Relaxed structures: Zr5AgIn4

Films of Zr5AgIn4 were cut with (110) or (101) faces. Each has the bulk's composition, and bare surfaces. Indices refer to the conventional cell of the ordered crystal (P4/mmm). On the tetragonal axes of the simpler crystal in which Ag and In aren't told apart, (110) is of the type {110} and (101) is of the type {501}. The in-plane lattice was held at the bulk's, and all atoms relaxed.

Zr5AgIn4 (P4/mmm), relaxed in r2SCAN+rVV10:
{"group": "P4/mmm", "cell": {"a": 3.126, "c": 21.716}, "sites": [["Ag", "1d", 0.5, 0.5, 0.5], ["In", "2h", 0.5, 0.5, 0.1024], ["In", "2h", 0.5, 0.5, 0.3064], ["Zr", "1a", 0, 0, 0], ["Zr", "2g", 0, 0, 0.2051], ["Zr", "2g", 0, 0, 0.4073]]}

The (110) surface of Zr5AgIn4 (P4/mmm), 8.8 Å film, relaxed in r2SCAN:
40
Lattice="21.8041 0 0 0 4.4383 0 0 0 19.5918" pbc="T T F"
In 6.637 0 6.334
In 15.167 0 6.334
In 2.211 0 6.363
In 19.593 0 6.363
Zr 0 2.219 6.526
Zr 4.407 2.219 6.49
Zr 17.398 2.219 6.49
Zr 8.847 2.219 6.556
Zr 12.957 2.219 6.556
Ag 10.902 0 6.722
In 2.218 2.219 8.645
In 6.614 2.219 8.617
In 15.19 2.219 8.617
In 19.586 2.219 8.645
Zr 0 0 8.709
Zr 4.443 0 8.695
Zr 8.783 0 8.722
Zr 13.022 0 8.722
Zr 17.361 0 8.695
Ag 10.902 2.219 8.698
In 2.218 0 10.947
Ag 10.902 0 10.894
In 19.586 0 10.947
Zr 0 2.219 10.883
Zr 4.443 2.219 10.897
Zr 8.783 2.219 10.87
Zr 13.022 2.219 10.87
Zr 17.361 2.219 10.897
In 6.614 0 10.975
In 15.19 0 10.975
Ag 10.902 2.219 12.87
Zr 8.847 0 13.036
Zr 12.957 0 13.036
Zr 0 0 13.066
Zr 4.407 0 13.102
Zr 17.398 0 13.102
In 2.211 2.219 13.228
In 19.593 2.219 13.228
In 6.637 2.219 13.258
In 15.167 2.219 13.258

The (110) surface of Zr5AgIn4 (P4/mmm), 8.8 Å film, relaxed in PBEsol:
40
Lattice="21.5373 0 0 0 4.3941 0 0 0 19.5918" pbc="T T F"
In 2.185 0 6.396
In 6.561 0 6.368
In 14.977 0 6.368
In 19.352 0 6.396
Zr 4.359 2.197 6.538
Zr 17.179 2.197 6.538
Zr 0 2.197 6.573
Zr 8.761 2.197 6.593
Zr 12.776 2.197 6.593
Ag 10.769 0 6.742
In 6.542 2.197 8.63
In 14.995 2.197 8.63
Zr 0 0 8.721
Zr 4.392 0 8.708
Zr 8.685 0 8.734
Zr 12.852 0 8.734
Zr 17.146 0 8.708
In 2.193 2.197 8.662
Ag 10.769 2.197 8.719
In 19.344 2.197 8.662
In 2.193 0 10.93
Ag 10.769 0 10.873
In 19.344 0 10.93
Zr 0 2.197 10.87
Zr 4.392 2.197 10.884
Zr 8.685 2.197 10.858
Zr 12.852 2.197 10.858
Zr 17.146 2.197 10.884
In 6.542 0 10.962
In 14.995 0 10.962
Ag 10.769 2.197 12.849
Zr 0 0 13.019
Zr 8.761 0 12.999
Zr 12.776 0 12.999
Zr 4.359 0 13.054
Zr 17.179 0 13.054
In 2.185 2.197 13.196
In 6.561 2.197 13.224
In 14.977 2.197 13.224
In 19.352 2.197 13.196

The (110) surface of Zr5AgIn4 (P4/mmm), 8.8 Å film, relaxed in r2SCAN+rVV10:
40
Lattice="21.7164 0 0 0 4.4208 0 0 0 19.5918" pbc="T T F"
In 6.613 0 6.346
In 15.104 0 6.346
In 2.202 0 6.377
In 19.514 0 6.377
Zr 0 2.21 6.524
Zr 4.391 2.21 6.488
Zr 17.326 2.21 6.488
Zr 8.819 2.21 6.555
Zr 12.898 2.21 6.555
Ag 10.858 0 6.735
In 2.21 2.21 8.649
In 6.589 2.21 8.62
In 15.128 2.21 8.62
In 19.507 2.21 8.649
Zr 0 0 8.71
Zr 4.427 0 8.695
Zr 8.748 0 8.724
Zr 12.969 0 8.724
Zr 17.29 0 8.695
Ag 10.858 2.21 8.708
In 2.21 0 10.943
Ag 10.858 0 10.884
In 19.507 0 10.943
Zr 0 2.21 10.882
Zr 4.427 2.21 10.896
Zr 8.748 2.21 10.868
Zr 12.969 2.21 10.868
Zr 17.29 2.21 10.896
In 6.589 0 10.972
In 15.128 0 10.972
Ag 10.858 2.21 12.857
Zr 8.819 0 13.036
Zr 12.898 0 13.036
Zr 0 0 13.068
Zr 4.391 0 13.104
Zr 17.326 0 13.104
In 2.202 2.21 13.215
In 6.613 2.21 13.246
In 15.104 2.21 13.246
In 19.514 2.21 13.215

The (101) surface of Zr5AgIn4 (P4/mmm), 9.2 Å film, relaxed in r2SCAN:
30
Lattice="22.0288 0 0 0 3.1383 0 0 0 21.6572" pbc="T T F"
Zr 12.611 0 6.655
In 2.015 1.569 6.654
Zr 17.225 0 7.132
In 6.344 1.569 7.313
Zr 21.744 0 7.842
Ag 10.383 1.569 7.803
In 14.789 1.569 8.051
Zr 3.958 0 8.509
In 19.251 1.569 8.751
Zr 8.23 0 9.145
Zr 12.35 0 9.481
In 1.557 1.569 9.741
Zr 16.752 0 10.019
In 5.864 1.569 10.403
Zr 21.13 0 10.829
Ag 10.116 1.569 10.829
In 14.367 1.569 11.254
Zr 3.479 0 11.638
In 18.674 1.569 11.916
Zr 7.881 0 12.176
Zr 12.001 0 12.512
In 0.981 1.569 12.906
Zr 16.273 0 13.148
In 5.442 1.569 13.606
Zr 20.516 0 13.815
Ag 9.848 1.569 13.854
In 13.887 1.569 14.344
Zr 3.006 0 14.525
Zr 7.62 0 15.003
In 18.216 1.569 15.004

The (101) surface of Zr5AgIn4 (P4/mmm), 9.2 Å film, relaxed in PBEsol:
30
Lattice="21.7602 0 0 0 3.1071 0 0 0 21.6572" pbc="T T F"
Zr 12.458 0 6.69
In 2.018 1.554 6.663
Zr 17.024 0 7.153
In 6.265 1.554 7.326
Ag 10.26 1.554 7.834
Zr 21.495 0 7.858
In 14.612 1.554 8.079
Zr 3.914 0 8.54
In 19.029 1.554 8.767
Zr 8.129 0 9.154
Zr 12.19 0 9.495
In 1.539 1.554 9.751
Zr 16.561 0 10.023
In 5.789 1.554 10.415
Zr 20.872 0 10.829
Ag 9.992 1.554 10.829
In 14.196 1.554 11.242
Zr 3.423 0 11.634
In 18.446 1.554 11.906
Zr 7.795 0 12.163
Zr 11.856 0 12.503
In 0.955 1.554 12.89
Zr 16.07 0 13.118
In 5.372 1.554 13.578
Zr 20.25 0 13.799
Ag 9.725 1.554 13.823
In 13.72 1.554 14.332
Zr 2.961 0 14.504
Zr 7.527 0 14.967
In 17.967 1.554 14.995

The (101) surface of Zr5AgIn4 (P4/mmm), 9.2 Å film, relaxed in r2SCAN+rVV10:
30
Lattice="21.9403 0 0 0 3.126 0 0 0 21.6572" pbc="T T F"
Zr 12.576 0 6.652
In 2.011 1.563 6.652
Zr 17.155 0 7.141
In 6.326 1.563 7.308
Zr 21.65 0 7.837
Ag 10.35 1.563 7.805
In 14.729 1.563 8.081
Zr 3.947 0 8.505
In 19.17 1.563 8.77
Zr 8.205 0 9.136
Zr 12.296 0 9.486
In 1.55 1.563 9.735
Zr 16.686 0 10.032
In 5.847 1.563 10.397
Zr 21.045 0 10.829
Ag 10.075 1.563 10.829
In 14.303 1.563 11.26
Zr 3.464 0 11.626
In 18.6 1.563 11.923
Zr 7.854 0 12.172
Zr 11.945 0 12.521
In 0.98 1.563 12.888
Zr 16.203 0 13.152
In 5.421 1.563 13.577
Zr 20.441 0 13.82
Ag 9.8 1.563 13.853
In 13.824 1.563 14.349
Zr 2.995 0 14.516
Zr 7.573 0 15.005
In 18.139 1.563 15.005
